Relaxed structures: BN

Films of BN with (110) faces were cut to different thicknesses. Each has the bulk's composition, and bare surfaces. The in-plane lattice was held at the bulk's, and all atoms relaxed.

The (110) surface of BN (F-43m), 10.3 Å film, relaxed in PBE (Quantum ESPRESSO):
16
Lattice="3.6242 0 0 0 2.5627 0 0 0 21.9696" pbc="T T F"
N 0.978 0 6.504
B 1.642 1.281 6.719
B 0.007 0 7.724
N 2.752 1.281 7.748
N 0.919 0 9.065
B 1.821 1.281 9.075
B 0.017 0 10.34
N 2.736 1.281 10.341
N 0.924 0 11.629
B 1.829 1.281 11.629
B 0.009 0 12.894
N 2.731 1.281 12.905
N 0.94 0 14.222
B 1.819 1.281 14.246
B 3.454 0 15.251
N 2.79 1.281 15.466
